Crystal record: Zr6PdBi2 (P-62m)

This crystal was derived from Zr6CuBi2 (P-62m) by replacing Cu by Pd.

r2SCAN: meta-GGA DFT (our DFT code), gave the structure
HSE06: hybrid DFT (our DFT code), relaxed for itself
PBEsol: plane-wave DFT (our DFT code), relaxed for itself
SevenNet-0: machine-learned potential, relaxed for itself

Computing times, on virtual CPUs of a shared Intel Xeon server
Method | k-points | One run
r2SCAN (our DFT code) | 5×5×8 | 3 min on 1 CPU
PBEsol (our DFT code) | 5×5×8 | 2.1 min on 1 CPU
LAK (VASP) | 5×5×8 | not given
r2SCAN-L (VASP) | 5×5×8 | not given
HSE06 (our DFT code) | 5×5×8 | 2.3 min on 16 CPUs
SevenNet-0 | n/a | under 1 s on 1 CPU
PBEsol+DMFT (w2dynamics) | 10×6×6 | not given
One run is the wall time to compute the 9-atom cell from scratch, at fixed geometry with those k-points, plus any analysis of its bands, orbitals and charges, which differs between methods. DMFT's k-points and times are for primitive cells, which can have fewer atoms, and one run covers its bands and all the iterations of its loop.

HSE06 tends to make a metal's bands too wide and its moments too large, so a GGA is often nearer to measurement. The density of states is a broadened average over interpolated bands, and can be 20% or more from the value at the Fermi level itself.

The crystal is hexagonal (P-62m). Its primitive cell in JSON:
{"lattice_angstrom": [[7.9544, 0.0, 0.0], [-3.9772, 6.8887, 0.0], [0.0, 0.0, 3.74]], "species": ["Pd", "Zr", "Zr", "Zr", "Zr", "Zr", "Zr", "Bi", "Bi"], "fractional": [[0.0, 0.0, 0.5], [0.4002, 0.4002, 0.5], [0.5998, 0.0, 0.5], [0.0, 0.5998, 0.5], [0.7541, 0.7541, 0.0], [0.2459, 0.0, 0.0], [0.0, 0.2459, 0.0], [0.6667, 0.3333, 0.0], [0.3333, 0.6667, 0.0]]}

At 0 K, r2SCAN finds no imaginary vibration at the zone centre, though SevenNet-0 finds a vibration that is very soft or unstable.

Property | r2SCAN | HSE06 | PBEsol | SevenNet-0
Formation energy (eV/atom) | −0.480 | −0.526 | −0.459 | −0.378
Volume per atom (Å³) | 22.77 | 22.51 | 22.07 | 23.09
Bulk modulus (GPa) | n/a | n/a | 117 | 96
Density of states at E_F (states/eV per atom) | 0.64 | 0.50 | 0.70 | n/a
Shear modulus (GPa) | n/a | n/a | 58 | 12
Debye temperature from elasticity (K) | n/a | n/a | 302 | 139

It has no band gap in r2SCAN, and the states at the Fermi level are mainly Zr d. It has none in HSE06 either. Dynamical mean-field theory (PBEsol+DMFT in w2dynamics; U = 5.1 eV and J = 0.7 eV on Pd d) describes the paramagnet at 600 K. Such results depend on U and J. The paramagnet is a Fermi liquid. It has a mass enhancement of 1.0 and no large unscreened d moment.